Orthorhombic Tm2MnC4 from first principles

The starting structure is Materials Project mp-1207962.

VASP relaxed the atoms and the lattice in PBE, with PBE PAW potentials (C, Mn_pv, Tm_3), a 520 eV cutoff, Gaussian smearing of 0.1 eV and 6×6×6 k-points along the computed cell's own vectors. The spins are collinear and spin–orbit coupling is left out, so no moment has an orbital part. An atom's moment is the part within a sphere round it, so the atoms' moments needn't add up to the cell's. In a test, such moments on V to Ni lay typically 0.2 to 0.4 μB from measured ordered moments. In a test, a search of spin orders like the one below ended with antiparallel spins for three in four known antiferromagnets, and with parallel ones for seven in eight ferromagnets.

Computing times, on virtual CPUs of a shared Intel Xeon server
Method | k-points | Work | Runs | Total CPU time
PBE (VASP) | 6×6×6 | 1 cell of 14 atoms, relaxed | 6 | 3.2 h
A total includes any relaxation, mostly from another method's geometry, and further runs for band edges, spin states, other properties or references, whose cells and meshes can differ.

The 4f electrons of Tm are frozen in the core, as in Tm³⁺, so no computed moment includes theirs. By Hund's rules the free ion has 7 μB, from spin and orbit together, and a crystal's field can lower that. The PBE formation energy is against the pure elements, each relaxed by the same method, and has no fitted corrections. In a test on known compounds, such values lay typically 0.05 eV per atom from measured enthalpies, and over 0.18 in one case of ten. It doesn't show whether the crystal is stable against other compounds.

The crystal is orthorhombic, Ibam (No. 72), with a = 7.530 Å, b = 9.370 Å, c = 4.982 Å. These and the sites are of the conventional cell, and the computed one has 14 atoms.

Element | Site | Position | Spin moment in PBE, without the 4f electrons of Tm (μB)
C | 8j | 0.1721, 0.0794, 0 | −0.03
C | 8j | 0.3439, 0.1298, 0 | 0.03
Mn | 4a | 0, 0, 1/4 | 0.90
Tm | 8j | 0.1539, 0.3548, 0 | −0.02

Net spin moment of the 14-atom cell, without the 4f electrons of Tm: PBE gives 1.69 μB
Formation energy: PBE gives −0.288 eV/atom
Volume: PBE gives 12.55 Å³ per atom

In PBE the state given has parallel spins, and no gap or one of under 0.1 eV. Its spins started with sizes of 4 μB on Mn. The crystal was first relaxed from a start with parallel spins, and two other patterns of signs were then tried at that geometry. The first state is the one given. The nearest other had antiparallel spins that cancel, and lay 13 meV per atom of Mn above it. An order that wasn't tried may lie lower. The relaxation kept the symmetry of the atoms and their starting spins. Any distortions of under 0.02 Å were then averaged out.